Relaxed structures: LaSbO4

In LaSbO4, one La atom in 8 was replaced by Sr, Ba or Bi. All runs used one cell of 48 atoms, in which the atoms and the lattice relaxed.

LaSbO4 (C2/c), relaxed in r2SCAN (our DFT code):
{"group": "C2/c", "cell": {"a": 7.2, "b": 11.349, "c": 5.107, "beta": 126.56}, "sites": [["La", "4e", 0, 0.1436, 0.75], ["O", "8f", 0.1506, 0.2959, 0.1641], ["O", "8f", 0.2143, 0.4666, 0.7127], ["Sb", "4e", 0, 0.4129, 0.25]]}

LaSbO4 (C2/c), relaxed in r2SCAN+rVV10 (our DFT code):
{"group": "C2/c", "cell": {"a": 7.184, "b": 11.283, "c": 5.096, "beta": 126.62}, "sites": [["La", "4e", 0, 0.1428, 0.75], ["O", "8f", 0.1513, 0.2948, 0.1652], ["O", "8f", 0.2146, 0.4666, 0.7133], ["Sb", "4e", 0, 0.4123, 0.25]]}

LaSbO4 (C2/c), relaxed in LDA (CP2K):
{"group": "C2/c", "cell": {"a": 7.185, "b": 11.23, "c": 5.113, "beta": 127.34}, "sites": [["La", "4e", 0, 0.1407, 0.75], ["O", "8f", 0.1544, 0.2912, 0.1655], ["O", "8f", 0.2201, 0.468, 0.7164], ["Sb", "4e", 0, 0.4086, 0.25]]}

Sr substituting for La in LaSbO4 (C2/c), 1 in 8, spin-polarized, relaxed in r2SCAN (our DFT code):
{"group": "C2", "cell": {"a": 15.623, "b": 11.351, "c": 8.29, "beta": 113.89}, "sites": [["La", "2a", 0, 0.9562, 0], ["La", "4c", 0.1237, 0.1701, 0.3754], ["La", "4c", 0.1249, 0.6674, 0.8728], ["La", "4c", 0.2498, 0.9559, 0.7493], ["O", "4c", 0.0087, 0.8465, 0.2771], ["O", "4c", 0.0108, 0.3441, 0.7816], ["O", "4c", 0.0292, 0.1082, 0.8221], ["O", "4c", 0.0299, 0.6097, 0.3112], ["O", "4c", 0.0965, 0.0166, 0.5538], ["O", "4c", 0.0967, 0.5161, 0.0562], ["O", "4c", 0.1152, 0.7786, 0.5962], ["O", "4c", 0.1182, 0.2786, 0.1017], ["O", "4c", 0.1344, 0.7799, 0.1512], ["O", "4c", 0.137, 0.2781, 0.6564], ["O", "4c", 0.1526, 0.0165, 0.1968], ["O", "4c", 0.1562, 0.5182, 0.7001], ["O", "4c", 0.2218, 0.1076, 0.93], ["O", "4c", 0.2224, 0.6092, 0.4302], ["O", "4c", 0.2405, 0.8465, 0.472], ["O", "4c", 0.2424, 0.3458, 0.9763], ["Sb", "2a", 0, 0.3981, 0], ["Sb", "2b", 0, 0.8991, 0.5], ["Sb", "4c", 0.1259, 0.2264, 0.8774], ["Sb", "4c", 0.126, 0.7275, 0.3742], ["Sb", "4c", 0.25, 0.8991, 0.2483], ["Sr", "2b", 0, 0.4532, 0.5]]}

Sr substituting for La in LaSbO4 (C2/c), 1 in 8, spin-polarized, relaxed in PBEsol (our DFT code):
{"group": "C2", "cell": {"a": 15.626, "b": 11.29, "c": 8.258, "beta": 114.21}, "sites": [["La", "2a", 0, 0.9555, 0], ["La", "4c", 0.1239, 0.1707, 0.3754], ["La", "4c", 0.1247, 0.668, 0.8728], ["La", "4c", 0.2498, 0.9552, 0.7493], ["O", "4c", 0.0078, 0.8463, 0.2746], ["O", "4c", 0.0097, 0.3432, 0.7791], ["O", "4c", 0.0285, 0.1061, 0.8218], ["O", "4c", 0.0288, 0.6081, 0.3106], ["O", "4c", 0.0972, 0.0189, 0.5541], ["O", "4c", 0.0976, 0.5179, 0.056], ["O", "4c", 0.1161, 0.7794, 0.5988], ["O", "4c", 0.1192, 0.2792, 0.1042], ["O", "4c", 0.1334, 0.7805, 0.1487], ["O", "4c", 0.1361, 0.2785, 0.6539], ["O", "4c", 0.1518, 0.0184, 0.1967], ["O", "4c", 0.1556, 0.5203, 0.6996], ["O", "4c", 0.2223, 0.1054, 0.9302], ["O", "4c", 0.2231, 0.6071, 0.4303], ["O", "4c", 0.2414, 0.8458, 0.4747], ["O", "4c", 0.2434, 0.3451, 0.9786], ["Sb", "2a", 0, 0.3992, 0], ["Sb", "2b", 0, 0.9002, 0.5], ["Sb", "4c", 0.1257, 0.726, 0.3741], ["Sb", "4c", 0.1259, 0.2254, 0.8773], ["Sb", "4c", 0.25, 0.9001, 0.2486], ["Sr", "2b", 0, 0.4534, 0.5]]}

Sr substituting for La in LaSbO4 (C2/c), 1 in 8, spin-polarized, relaxed in r2SCAN+rVV10 (our DFT code):
{"group": "C2", "cell": {"a": 15.592, "b": 11.282, "c": 8.265, "beta": 113.94}, "sites": [["La", "2a", 0, 0.9554, 0], ["La", "4c", 0.1237, 0.171, 0.3754], ["La", "4c", 0.1249, 0.6682, 0.8729], ["La", "4c", 0.2497, 0.9552, 0.7493], ["O", "4c", 0.0086, 0.8462, 0.2768], ["O", "4c", 0.0107, 0.3442, 0.7812], ["O", "4c", 0.0291, 0.1071, 0.8215], ["O", "4c", 0.0298, 0.6082, 0.3109], ["O", "4c", 0.0965, 0.0177, 0.5542], ["O", "4c", 0.0967, 0.5175, 0.057], ["O", "4c", 0.1153, 0.7786, 0.5965], ["O", "4c", 0.1182, 0.2788, 0.1019], ["O", "4c", 0.1343, 0.7799, 0.1509], ["O", "4c", 0.1368, 0.2781, 0.6559], ["O", "4c", 0.1526, 0.0176, 0.1964], ["O", "4c", 0.1558, 0.5194, 0.699], ["O", "4c", 0.2219, 0.1065, 0.9306], ["O", "4c", 0.2225, 0.608, 0.4307], ["O", "4c", 0.2406, 0.8465, 0.4724], ["O", "4c", 0.2425, 0.3459, 0.9764], ["Sb", "2a", 0, 0.3989, 0], ["Sb", "2b", 0, 0.8996, 0.5], ["Sb", "4c", 0.1259, 0.2258, 0.8773], ["Sb", "4c", 0.126, 0.7267, 0.3742], ["Sb", "4c", 0.2499, 0.3999, 0.7514], ["Sr", "2b", 0, 0.4523, 0.5]]}

Sr substituting for La in LaSbO4 (C2/c), 1 in 8, spin-polarized, relaxed in HSE06 (our DFT code):
{"group": "C2", "cell": {"a": 15.604, "b": 11.362, "c": 8.241, "beta": 113.74}, "sites": [["La", "2a", 0, 0.9565, 0], ["La", "4c", 0.1234, 0.1686, 0.3742], ["La", "4c", 0.127, 0.6663, 0.8741], ["La", "4c", 0.2498, 0.457, 0.2504], ["O", "4c", 0.0091, 0.8436, 0.2787], ["O", "4c", 0.0103, 0.3434, 0.782], ["O", "4c", 0.0293, 0.1085, 0.8227], ["O", "4c", 0.032, 0.6112, 0.3179], ["O", "4c", 0.0959, 0.5161, 0.0576], ["O", "4c", 0.0965, 0.0147, 0.5526], ["O", "4c", 0.1165, 0.7791, 0.5972], ["O", "4c", 0.1183, 0.2787, 0.1011], ["O", "4c", 0.1348, 0.7804, 0.1516], ["O", "4c", 0.1372, 0.2779, 0.6574], ["O", "4c", 0.1523, 0.0152, 0.1974], ["O", "4c", 0.1548, 0.5175, 0.7036], ["O", "4c", 0.222, 0.1085, 0.9292], ["O", "4c", 0.2224, 0.611, 0.4297], ["O", "4c", 0.2417, 0.8481, 0.4717], ["O", "4c", 0.2428, 0.3454, 0.9774], ["Sb", "2a", 0, 0.3976, 0], ["Sb", "2b", 0, 0.8988, 0.5], ["Sb", "4c", 0.1258, 0.2258, 0.8772], ["Sb", "4c", 0.129, 0.731, 0.3764], ["Sb", "4c", 0.2491, 0.4011, 0.7531], ["Sr", "2b", 0, 0.4494, 0.5]]}

Ba substituting for La in LaSbO4 (C2/c), 1 in 8, spin-polarized, relaxed in r2SCAN (our DFT code):
{"group": "C2", "cell": {"a": 15.615, "b": 11.431, "c": 8.339, "beta": 113.78}, "sites": [["Ba", "2b", 0, 0.456, 0.5], ["La", "2a", 0, 0.9584, 0], ["La", "4c", 0.1239, 0.6707, 0.8768], ["La", "4c", 0.1245, 0.1686, 0.3769], ["La", "4c", 0.2498, 0.4569, 0.2508], ["O", "4c", 0.0099, 0.8509, 0.2785], ["O", "4c", 0.0118, 0.3399, 0.7874], ["O", "4c", 0.0277, 0.6152, 0.3032], ["O", "4c", 0.0292, 0.1078, 0.8241], ["O", "4c", 0.0969, 0.0171, 0.5541], ["O", "4c", 0.0974, 0.5133, 0.0523], ["O", "4c", 0.1144, 0.7786, 0.5962], ["O", "4c", 0.1208, 0.2768, 0.1058], ["O", "4c", 0.1327, 0.7801, 0.1502], ["O", "4c", 0.1399, 0.2767, 0.6636], ["O", "4c", 0.1537, 0.0154, 0.1958], ["O", "4c", 0.1626, 0.5191, 0.7055], ["O", "4c", 0.222, 0.6114, 0.4286], ["O", "4c", 0.223, 0.1073, 0.9309], ["O", "4c", 0.2396, 0.8469, 0.4694], ["O", "4c", 0.2445, 0.3448, 0.9798], ["Sb", "2a", 0, 0.398, 0], ["Sb", "2b", 0, 0.9003, 0.5], ["Sb", "4c", 0.1249, 0.7284, 0.3747], ["Sb", "4c", 0.127, 0.2241, 0.8828], ["Sb", "4c", 0.2475, 0.8934, 0.244]]}

Ba substituting for La in LaSbO4 (C2/c), 1 in 8, spin-polarized, relaxed in PBEsol (our DFT code):
{"group": "C2", "cell": {"a": 15.632, "b": 11.349, "c": 8.301, "beta": 113.99}, "sites": [["Ba", "2b", 0, 0.4541, 0.5], ["La", "2a", 0, 0.9568, 0], ["La", "4c", 0.1244, 0.1688, 0.3763], ["La", "4c", 0.1248, 0.6704, 0.876], ["La", "4c", 0.25, 0.4559, 0.2515], ["O", "4c", 0.0087, 0.8493, 0.2759], ["O", "4c", 0.0107, 0.3391, 0.7846], ["O", "4c", 0.028, 0.6131, 0.3012], ["O", "4c", 0.0288, 0.1059, 0.8229], ["O", "4c", 0.0975, 0.0187, 0.5542], ["O", "4c", 0.0978, 0.5154, 0.0538], ["O", "4c", 0.1153, 0.7789, 0.5979], ["O", "4c", 0.1211, 0.2777, 0.1073], ["O", "4c", 0.1326, 0.7813, 0.1475], ["O", "4c", 0.1397, 0.2769, 0.6612], ["O", "4c", 0.1514, 0.0179, 0.196], ["O", "4c", 0.1608, 0.5219, 0.7085], ["O", "4c", 0.2227, 0.6091, 0.4291], ["O", "4c", 0.2234, 0.1042, 0.9307], ["O", "4c", 0.2407, 0.8473, 0.4716], ["O", "4c", 0.2452, 0.344, 0.9827], ["Sb", "2a", 0, 0.398, 0], ["Sb", "2b", 0, 0.9008, 0.5], ["Sb", "4c", 0.1258, 0.7283, 0.3738], ["Sb", "4c", 0.1273, 0.2232, 0.882], ["Sb", "4c", 0.248, 0.8978, 0.2435]]}

Ba substituting for La in LaSbO4 (C2/c), 1 in 8, spin-polarized, relaxed in r2SCAN+rVV10 (our DFT code):
{"group": "C2", "cell": {"a": 15.585, "b": 11.359, "c": 8.313, "beta": 113.83}, "sites": [["Ba", "2b", 0, 0.4552, 0.5], ["La", "2a", 0, 0.9574, 0], ["La", "4c", 0.1239, 0.6714, 0.8766], ["La", "4c", 0.1243, 0.1696, 0.3769], ["La", "4c", 0.2498, 0.4561, 0.2509], ["O", "4c", 0.0098, 0.8506, 0.2782], ["O", "4c", 0.0118, 0.34, 0.7872], ["O", "4c", 0.0278, 0.6136, 0.3026], ["O", "4c", 0.0291, 0.1068, 0.8235], ["O", "4c", 0.0969, 0.0181, 0.5547], ["O", "4c", 0.0975, 0.5146, 0.0526], ["O", "4c", 0.1145, 0.7784, 0.5965], ["O", "4c", 0.1209, 0.277, 0.1061], ["O", "4c", 0.1326, 0.7802, 0.15], ["O", "4c", 0.1399, 0.2766, 0.6633], ["O", "4c", 0.1536, 0.0166, 0.1955], ["O", "4c", 0.1622, 0.5204, 0.7042], ["O", "4c", 0.2222, 0.6102, 0.4291], ["O", "4c", 0.2231, 0.1061, 0.9318], ["O", "4c", 0.2397, 0.8469, 0.4699], ["O", "4c", 0.2445, 0.345, 0.9798], ["Sb", "2a", 0, 0.3988, 0], ["Sb", "2b", 0, 0.9008, 0.5], ["Sb", "4c", 0.125, 0.7276, 0.3747], ["Sb", "4c", 0.1271, 0.2236, 0.8828], ["Sb", "4c", 0.2476, 0.8943, 0.2442]]}

Ba substituting for La in LaSbO4 (C2/c), 1 in 8, spin-polarized, relaxed in HSE06 (our DFT code):
{"group": "C2", "cell": {"a": 15.568, "b": 11.454, "c": 8.3, "beta": 113.84}, "sites": [["Ba", "2b", 0, 0.4578, 0.5], ["La", "2a", 0, 0.9593, 0], ["La", "4c", 0.1233, 0.6715, 0.8779], ["La", "4c", 0.1248, 0.1675, 0.376], ["La", "4c", 0.2497, 0.4577, 0.2501], ["O", "4c", 0.0098, 0.8507, 0.2788], ["O", "4c", 0.0115, 0.3396, 0.7878], ["O", "4c", 0.0274, 0.6166, 0.3042], ["O", "4c", 0.0293, 0.1089, 0.8251], ["O", "4c", 0.097, 0.0159, 0.5537], ["O", "4c", 0.0974, 0.5124, 0.0513], ["O", "4c", 0.1146, 0.7786, 0.5965], ["O", "4c", 0.1216, 0.2772, 0.1059], ["O", "4c", 0.1322, 0.7799, 0.1504], ["O", "4c", 0.14, 0.2769, 0.6642], ["O", "4c", 0.1547, 0.0142, 0.1968], ["O", "4c", 0.1607, 0.5167, 0.7024], ["O", "4c", 0.2218, 0.6124, 0.4278], ["O", "4c", 0.2237, 0.109, 0.9319], ["O", "4c", 0.2396, 0.8461, 0.4695], ["O", "4c", 0.2451, 0.3453, 0.9793], ["Sb", "2a", 0, 0.3981, 0], ["Sb", "2b", 0, 0.9001, 0.5], ["Sb", "4c", 0.1248, 0.7286, 0.3752], ["Sb", "4c", 0.127, 0.2244, 0.883], ["Sb", "4c", 0.247, 0.8921, 0.2442]]}

Bi substituting for La in LaSbO4 (C2/c), 1 in 8, relaxed in r2SCAN (our DFT code):
{"group": "C2", "cell": {"a": 15.562, "b": 11.298, "c": 8.3, "beta": 113.78}, "sites": [["Bi", "2b", 0, 0.4711, 0.5], ["La", "2a", 0, 0.9564, 0], ["La", "4c", 0.1234, 0.1705, 0.3759], ["La", "4c", 0.1254, 0.6692, 0.8775], ["La", "4c", 0.25, 0.9565, 0.7502], ["O", "4c", 0.0098, 0.8438, 0.2786], ["O", "4c", 0.0118, 0.3461, 0.7819], ["O", "4c", 0.0279, 0.6065, 0.3315], ["O", "4c", 0.0291, 0.1079, 0.8232], ["O", "4c", 0.0963, 0.5189, 0.0569], ["O", "4c", 0.0965, 0.0168, 0.5541], ["O", "4c", 0.1164, 0.7789, 0.5998], ["O", "4c", 0.1182, 0.2796, 0.1018], ["O", "4c", 0.1339, 0.7768, 0.1548], ["O", "4c", 0.1396, 0.2746, 0.6591], ["O", "4c", 0.1512, 0.5172, 0.6932], ["O", "4c", 0.1539, 0.0159, 0.1985], ["O", "4c", 0.2219, 0.6068, 0.432], ["O", "4c", 0.2228, 0.1073, 0.9347], ["O", "4c", 0.2413, 0.8457, 0.4745], ["O", "4c", 0.243, 0.3474, 0.9748], ["Sb", "2a", 0, 0.3998, 0], ["Sb", "2b", 0, 0.8988, 0.5], ["Sb", "4c", 0.1262, 0.2261, 0.8784], ["Sb", "4c", 0.1264, 0.7255, 0.379], ["Sb", "4c", 0.2488, 0.3987, 0.7482]]}

Bi substituting for La in LaSbO4 (C2/c), 1 in 8, relaxed in PBEsol (our DFT code):
{"group": "C2", "cell": {"a": 15.577, "b": 11.249, "c": 8.261, "beta": 114.13}, "sites": [["Bi", "2b", 0, 0.4679, 0.5], ["La", "2a", 0, 0.9557, 0], ["La", "4c", 0.1237, 0.1708, 0.3755], ["La", "4c", 0.1254, 0.6698, 0.8771], ["La", "4c", 0.25, 0.9559, 0.7503], ["O", "4c", 0.0087, 0.8435, 0.2758], ["O", "4c", 0.0103, 0.3457, 0.778], ["O", "4c", 0.0271, 0.6049, 0.3284], ["O", "4c", 0.0282, 0.1061, 0.8227], ["O", "4c", 0.0971, 0.5205, 0.0564], ["O", "4c", 0.0972, 0.0187, 0.5542], ["O", "4c", 0.1172, 0.7794, 0.602], ["O", "4c", 0.1187, 0.2802, 0.1034], ["O", "4c", 0.1331, 0.7779, 0.1519], ["O", "4c", 0.1379, 0.2758, 0.6553], ["O", "4c", 0.1511, 0.5193, 0.6929], ["O", "4c", 0.1531, 0.0179, 0.198], ["O", "4c", 0.2226, 0.6051, 0.4316], ["O", "4c", 0.2233, 0.1056, 0.9339], ["O", "4c", 0.2421, 0.8451, 0.477], ["O", "4c", 0.2436, 0.3466, 0.9768], ["Sb", "2a", 0, 0.4009, 0], ["Sb", "2b", 0, 0.8999, 0.5], ["Sb", "4c", 0.1259, 0.2251, 0.8776], ["Sb", "4c", 0.1263, 0.7244, 0.3785], ["Sb", "4c", 0.2491, 0.3997, 0.7482]]}

Bi substituting for La in LaSbO4 (C2/c), 1 in 8, relaxed in r2SCAN+rVV10 (our DFT code):
{"group": "C2", "cell": {"a": 15.532, "b": 11.233, "c": 8.275, "beta": 113.84}, "sites": [["Bi", "2b", 0, 0.4691, 0.5], ["La", "2a", 0, 0.9555, 0], ["La", "4c", 0.1233, 0.1714, 0.3759], ["La", "4c", 0.1253, 0.67, 0.8772], ["La", "4c", 0.2499, 0.9558, 0.7502], ["O", "4c", 0.0097, 0.8439, 0.2783], ["O", "4c", 0.0118, 0.3464, 0.7813], ["O", "4c", 0.0278, 0.6053, 0.3308], ["O", "4c", 0.029, 0.1069, 0.8226], ["O", "4c", 0.0964, 0.5201, 0.0578], ["O", "4c", 0.0966, 0.0179, 0.5547], ["O", "4c", 0.1164, 0.7789, 0.5999], ["O", "4c", 0.1181, 0.2797, 0.1018], ["O", "4c", 0.1336, 0.777, 0.1543], ["O", "4c", 0.1395, 0.2747, 0.6588], ["O", "4c", 0.151, 0.518, 0.6923], ["O", "4c", 0.1538, 0.0172, 0.198], ["O", "4c", 0.222, 0.6057, 0.4327], ["O", "4c", 0.2229, 0.1063, 0.9354], ["O", "4c", 0.2412, 0.8457, 0.4746], ["O", "4c", 0.2431, 0.3474, 0.975], ["Sb", "2a", 0, 0.4005, 0], ["Sb", "2b", 0, 0.8994, 0.5], ["Sb", "4c", 0.1262, 0.2255, 0.8783], ["Sb", "4c", 0.1263, 0.7247, 0.3788], ["Sb", "4c", 0.2489, 0.3994, 0.7482]]}

Bi substituting for La in LaSbO4 (C2/c), 1 in 8, relaxed in HSE06 (our DFT code):
{"group": "C2", "cell": {"a": 15.518, "b": 11.305, "c": 8.266, "beta": 113.74}, "sites": [["Bi", "2b", 0, 0.4732, 0.5], ["La", "2a", 0, 0.957, 0], ["La", "4c", 0.1235, 0.1699, 0.376], ["La", "4c", 0.1256, 0.6689, 0.8779], ["La", "4c", 0.2499, 0.4569, 0.2497], ["O", "4c", 0.0097, 0.8436, 0.279], ["O", "4c", 0.0117, 0.3453, 0.7828], ["O", "4c", 0.0279, 0.6077, 0.3324], ["O", "4c", 0.0291, 0.1088, 0.8239], ["O", "4c", 0.0963, 0.5178, 0.056], ["O", "4c", 0.0965, 0.0157, 0.5534], ["O", "4c", 0.1166, 0.7792, 0.5995], ["O", "4c", 0.1188, 0.2796, 0.102], ["O", "4c", 0.1337, 0.777, 0.1549], ["O", "4c", 0.1397, 0.2749, 0.6599], ["O", "4c", 0.1513, 0.5163, 0.6943], ["O", "4c", 0.1539, 0.0148, 0.1992], ["O", "4c", 0.2217, 0.6079, 0.4312], ["O", "4c", 0.2229, 0.1082, 0.934], ["O", "4c", 0.2414, 0.8456, 0.474], ["O", "4c", 0.2433, 0.3471, 0.9749], ["Sb", "2a", 0, 0.3993, 0], ["Sb", "2b", 0, 0.8985, 0.5], ["Sb", "4c", 0.1262, 0.2263, 0.8787], ["Sb", "4c", 0.1265, 0.7262, 0.379], ["Sb", "4c", 0.2488, 0.3983, 0.7484]]}

Bi substituting for La in LaSbO4 (C2/c), 1 in 8, relaxed in LDA (CP2K):
{"group": "C2", "cell": {"a": 15.62, "b": 11.193, "c": 8.209, "beta": 114.26}, "sites": [["Bi", "2b", 0, 0.4654, 0.5], ["La", "2a", 0, 0.9535, 0], ["La", "4c", 0.1237, 0.173, 0.3754], ["La", "4c", 0.1254, 0.6721, 0.8772], ["La", "4c", 0.2499, 0.9538, 0.7503], ["O", "4c", 0.0077, 0.8432, 0.2745], ["O", "4c", 0.0092, 0.3449, 0.7765], ["O", "4c", 0.0259, 0.6027, 0.3244], ["O", "4c", 0.0273, 0.1036, 0.8206], ["O", "4c", 0.098, 0.5233, 0.0588], ["O", "4c", 0.0981, 0.0214, 0.5565], ["O", "4c", 0.118, 0.7799, 0.6031], ["O", "4c", 0.1198, 0.281, 0.1046], ["O", "4c", 0.1318, 0.7787, 0.1505], ["O", "4c", 0.1374, 0.2763, 0.6545], ["O", "4c", 0.1502, 0.5215, 0.691], ["O", "4c", 0.1524, 0.0207, 0.196], ["O", "4c", 0.2234, 0.6024, 0.4339], ["O", "4c", 0.224, 0.1027, 0.9361], ["O", "4c", 0.243, 0.8444, 0.4783], ["O", "4c", 0.2448, 0.3457, 0.9785], ["Sb", "2a", 0, 0.4042, 0], ["Sb", "2b", 0, 0.9032, 0.5], ["Sb", "4c", 0.1259, 0.2219, 0.8777], ["Sb", "4c", 0.1263, 0.7212, 0.3786], ["Sb", "4c", 0.2492, 0.4025, 0.7484]]}
